Trigonal Al8P5As2Sb from first principles

Al8P5As2Sb was derived from In8P5As2Sb (R3m; itself made from InP by substitution) by replacing In by Al.

Structure relaxed by PBEsol in the program Quantum ESPRESSO. Also run on that structure: r2SCAN (VASP). Relaxed separately: the machine-learned potential PET-OMat-S.

Computing times, on virtual CPUs of a shared server
Method | k-points | One run
PBEsol (Quantum ESPRESSO) | 7×7×7 | 6.8 min on 8 CPUs
r2SCAN (VASP) | 7×7×7 | not given
PET-OMat-S | n/a | under 1 s on 1 CPU
One run is the wall time to compute the 16-atom cell from scratch, at fixed geometry with those k-points, plus any analysis of its bands, orbitals and charges, which differs between methods.

The formation energy's elemental references include orthorhombic P.

data_Al8P5As2Sb
_symmetry_space_group_name_H-M 'R3m'
_symmetry_Int_Tables_number 160
_cell_length_a 3.959
_cell_length_b 3.959
_cell_length_c 77.77
_cell_angle_alpha 90
_cell_angle_beta 90
_cell_angle_gamma 120
loop_
_atom_site_label
_atom_site_fract_x
_atom_site_fract_y
_atom_site_fract_z
P1 0 0 0.031
P2 0 0 0.7802
P3 0 0 0.1536
P4 0 0 0.9085
P5 0 0 0.6576
As1 0 0 0.4055
As2 0 0 0.2829
Al1 0 0 0.0005
Al2 0 0 0.3739
Al3 0 0 0.7497
Al4 0 0 0.1231
Al5 0 0 0.4964
Al6 0 0 0.8782
Al7 0 0 0.2513
Al8 0 0 0.6272
Sb1 0 0 0.5304

At 0 K, PET-OMat-S finds no imaginary vibration in a supercell of 64 atoms.

Property | Method and value
Band gap (eV) | PBEsol gives 0.00, r2SCAN gives 0.27
Formation energy (eV/atom) | PBEsol gives −0.451, PET-OMat-S gives −0.497
Volume per atom (Å³) | PBEsol gives 22.00, PET-OMat-S gives 22.52
Bulk modulus (GPa) | PET-OMat-S gives 72

It has no band gap in PBEsol.